Tetragonal Ga8Pb from first principles

Ga8Pb was derived from Al8Ge (I4/mmm) by replacing Ge by Pb, then replacing Al by Ga.

We optimised the atoms and lattice with plane-wave r2SCAN, keeping the symmetry. For comparison we relaxed it with the hybrid HSE06, PBEsol and the machine-learned potential SevenNet-l3i5.

Computing times, on virtual CPUs of a shared Intel Xeon server
Method | k-points | One run
r2SCAN | 8×8×8 | 3.3 min on 1 CPU
PBEsol | 8×8×8 | 2.1 min on 1 CPU
r2SCAN+SOC | 8×8×8 | 6.4 min on 2 CPUs
HSE06 | 8×8×8 | 2.2 min on 16 CPUs
SevenNet-l3i5 | n/a | 2.1 s on 1 CPU
One run is the wall time to compute the 9-atom cell from scratch, at fixed geometry with those k-points, plus any analysis of its bands, orbitals and charges, which differs between methods.

A machine-learned potential finds that this structure, once disturbed, distorts and gains at least 21 meV per atom. HSE06 tends to make a metal's bands too wide and its moments too large, so a GGA is often nearer to measurement. The density of states is a broadened average over interpolated bands, and can be 20% or more from the value at the Fermi level itself.

The crystal is tetragonal (I4/mmm). Its primitive cell in extended XYZ format, in Å:
9
Lattice="-4.4732 4.4732 2.2264 4.4732 -4.4732 2.2264 4.4732 4.4732 -2.2264" pbc="T T T"
Ga 2.86 2.86 0
Ga 1.613 1.613 2.226
Ga 1.613 -1.613 2.226
Ga -1.613 1.613 2.226
Ga 3.091 0 0
Ga 5.856 0 0
Ga 0 3.091 0
Ga 0 5.856 0
Pb 0 0 0

At 0 K, SevenNet-l3i5 finds it unstable, with imaginary vibration at the zone centre (down to 32i cm⁻¹). In r2SCAN it is unstable against its elements.

Property | r2SCAN | HSE06 | PBEsol | SevenNet-l3i5
Formation energy (eV/atom) | 0.169 | 0.094 | 0.055 | 0.059
Volume per atom (Å³) | 19.80 | 20.24 | 19.44 | 20.68
Density of states at E_F (states/eV per atom) | 0.39 | 0.37 | 0.40 | n/a

It has no band gap in r2SCAN, and the states at the Fermi level are mainly Ga p and Ga s. It has none in HSE06 either. With 11×11×11 k-points in place of 8×8×8, r2SCAN gives a density of states at E_F of 0.44 states/eV per atom.